Relaxed structures: TiSe

Films of TiSe with (001) faces were cut to different thicknesses. Each has the bulk's composition, and bare surfaces. The in-plane lattice was held at the bulk's, and all atoms relaxed.

The (001) surface of TiSe (Pnma), 12.5 Å film, relaxed in PBE:
16
Lattice="6.4759 0 0 0 3.4713 0 0 0 24.5414" pbc="T T F"
Se 1.637 2.603 6.574
Ti 0.143 0.868 7.834
Ti 3.113 0.868 7.868
Se 4.873 2.603 8.559
Se 1.607 0.868 9.815
Ti 3.277 2.603 10.638
Ti 6.436 2.603 10.696
Se 4.839 0.868 11.772
Se 1.637 2.603 12.77
Ti 0.04 0.868 13.845
Ti 3.199 0.868 13.904
Se 4.869 2.603 14.727
Se 1.603 0.868 15.983
Ti 3.362 2.603 16.674
Ti 6.333 2.603 16.707
Se 4.839 0.868 17.968

The (001) surface of TiSe (Pnma), 15.7 Å film, relaxed in PBE:
20
Lattice="6.4759 0 0 0 3.4713 0 0 0 27.675" pbc="T T F"
Se 1.794 2.603 6.365
Ti 0.305 0.868 7.51
Ti 3.112 0.868 7.936
Se 5 2.603 8.452
Se 1.411 0.868 9.771
Ti 3.237 2.603 10.348
Ti 6.429 2.603 11.071
Se 4.636 0.868 11.75
Se 1.833 2.603 12.785
Ti 0.028 0.868 13.471
Ti 3.266 0.868 14.204
Se 5.071 2.603 14.89
Se 1.398 0.868 15.925
Ti 3.191 2.603 16.604
Ti 6.475 2.603 17.327
Se 4.649 0.868 17.904
Se 1.762 2.603 19.223
Ti 6.35 0.868 19.739
Ti 3.543 0.868 20.165
Se 5.031 2.603 21.31
